Cd8S5SeTe2 (P2/m)

Cd8S5SeTe2 was built from Pb8S5SeTe2 (P2/m; itself made from PbS by substitution) by replacing Pb by Cd.

The geometry is from r2SCAN (VASP, 500 eV cutoff) under symmetry constraints. Values from PBEsol (VASP) and the machine-learned potential MACE-MPA-0 follow a separate relaxation.

Computing times, on virtual CPUs of a shared Intel Xeon server
Method | k-points | One run
r2SCAN (VASP) | 5×8×3 | not given
r2SCAN (GPAW) | 5×8×3 | 6.8 min on 8 CPUs
PBEsol (VASP) | 5×8×3 | not given
MACE-MPA-0 | n/a | under 1 s on 1 CPU
One run is the wall time to compute the 16-atom cell from scratch, at fixed geometry with those k-points, plus any analysis of its bands, orbitals and charges, which differs between methods.

A machine-learned potential finds that this structure, once disturbed, distorts and gains at least 67 meV per atom. The formation energy's elemental references include the S8 molecule. The density of states is a broadened average over interpolated bands, and can be 20% or more from the value at the Fermi level itself.

Monoclinic, P2/m (No. 10), with a = 6.939 Å, b = 3.992 Å, c = 13.300 Å, β = 100.1°
S 2m (0.751, 0, 0.2481), 2n (0.247, 1/2, 0.2474), 1a (0, 0, 0)
Se 1g (1/2, 0, 1/2)
Te 1e (1/2, 1/2, 0), 1f (0, 1/2, 1/2)
Cd 2m (0.126, 0, 0.3638), 2n (0.618, 1/2, 0.3658), 2m (0.363, 0, 0.1322), 2n (0.112, 1/2, 0.8733)

Formation energy (eV/atom): r2SCAN gives −0.574, PBEsol gives −0.413, MACE-MPA-0 gives −0.420
Volume per atom (Å³): r2SCAN gives 22.67, PBEsol gives 21.93, MACE-MPA-0 gives 23.14
Bulk modulus (GPa): MACE-MPA-0 gives 57
Density of states within 0.4 eV of E_F (states/eV per atom): r2SCAN gives 0.14, PBEsol gives 0.21

It has no band gap in r2SCAN.

At 0 K, MACE-MPA-0 finds it unstable, with imaginary vibration at the zone centre (down to 46i cm⁻¹).